Relaxed structures: VFeSb

Films of VFeSb with (11-20) faces were cut to different thicknesses. Each has the bulk's composition, and bare surfaces. The in-plane lattice was held at the bulk's, and all atoms relaxed.

VFeSb (P63/mmc), spin-polarized, relaxed in PBEsol:
{"group": "P6_3/mmc", "cell": {"a": 4.337, "c": 5.197}, "sites": [["Fe", "2c", "1/3", "2/3", 0.25], ["Sb", "2d", "1/3", "2/3", 0.75], ["V", "2a", 0, 0, 0]]}

The (11-20) surface of VFeSb (P63/mmc), 4.3 Å film, spin-polarized, relaxed in PBEsol (doubtful):
12
Lattice="5.1968 0 0 0 7.5126 0 0 0 15.1687" pbc="T T F"
Sb 1.299 1.873 5.935
Sb 3.898 5.64 5.935
Fe 3.898 1.872 6.539
Fe 1.299 5.64 6.539
V 0 0 7.591
V 2.598 0 7.591
V 0 3.756 7.578
V 2.598 3.756 7.578
Fe 1.299 1.884 8.63
Fe 3.898 5.629 8.63
Sb 3.898 1.883 9.234
Sb 1.299 5.629 9.234

The (11-20) surface of VFeSb (P63/mmc), 4.3 Å film, spin-polarized, relaxed in r2SCAN (doubtful):
12
Lattice="5.3671 0 0 0 7.6216 0 0 0 15.1687" pbc="T T F"
Sb 1.342 1.906 5.917
Sb 4.025 5.716 5.917
Fe 4.025 1.905 6.439
Fe 1.342 5.716 6.439
V 0 0 7.584
V 2.684 0 7.584
V 0 3.811 7.584
V 2.684 3.811 7.584
Fe 1.342 1.905 8.73
Fe 4.025 5.716 8.73
Sb 4.025 1.905 9.251
Sb 1.342 5.716 9.251

The (11-20) surface of VFeSb (P63/mmc), 6.5 Å film, spin-polarized, relaxed in PBEsol (doubtful):
18
Lattice="5.1968 0 0 0 7.5126 0 0 0 17.3374" pbc="T T F"
Sb 1.299 1.447 6.167
Sb 3.898 6.066 6.167
Fe 3.898 1.107 6.5
Fe 1.299 6.406 6.5
V 0 3.756 6.789
V 2.598 3.756 6.789
V 0 0 8.669
V 2.598 0 8.669
Fe 1.299 2.404 8.669
Sb 3.898 2.394 8.669
Sb 1.299 5.118 8.669
Fe 3.898 5.109 8.669
V 0 3.756 10.549
V 2.598 3.756 10.549
Fe 3.898 1.107 10.838
Fe 1.299 6.406 10.838
Sb 1.299 1.447 11.171
Sb 3.898 6.066 11.171

The (11-20) surface of VFeSb (P63/mmc), 6.5 Å film, spin-polarized, relaxed in r2SCAN (doubtful):
18
Lattice="5.3671 0 0 0 7.6216 0 0 0 17.3374" pbc="T T F"
Sb 1.342 1.585 5.978
Sb 4.025 6.037 5.978
Fe 4.025 0.986 6.479
Fe 1.342 6.636 6.479
V 0 3.811 6.757
V 2.684 3.811 6.757
V 0 0 8.669
V 2.684 0 8.669
Fe 1.342 2.256 8.669
Sb 4.025 2.478 8.669
Sb 1.342 5.143 8.669
Fe 4.025 5.366 8.669
V 0 3.811 10.58
V 2.684 3.811 10.58
Fe 4.025 0.986 10.859
Fe 1.342 6.636 10.859
Sb 1.342 1.585 11.36
Sb 4.025 6.037 11.36

The (11-20) surface of VFeSb (P63/mmc), 8.7 Å film, spin-polarized, relaxed in PBEsol (doubtful):
24
Lattice="5.1968 0 0 0 7.5126 0 0 0 19.5061" pbc="T T F"
Sb 1.299 1.345 6.025
Sb 3.898 6.167 6.025
Fe 3.898 1.417 6.601
Fe 1.299 6.096 6.601
V 0 3.756 6.758
V 2.598 3.756 6.758
V 0 0 8.295
V 2.598 0 8.295
Fe 1.299 2.378 8.447
Fe 3.898 5.134 8.447
Sb 3.898 2.568 8.877
Sb 1.299 4.944 8.877
Sb 1.299 1.188 10.63
Sb 3.898 6.324 10.63
Fe 3.898 1.378 11.059
Fe 1.299 6.134 11.059
V 0 3.756 11.211
V 2.598 3.756 11.211
V 0 0 12.748
V 2.598 0 12.748
Fe 1.299 2.34 12.905
Fe 3.898 5.173 12.905
Sb 3.898 2.411 13.481
Sb 1.299 5.101 13.481
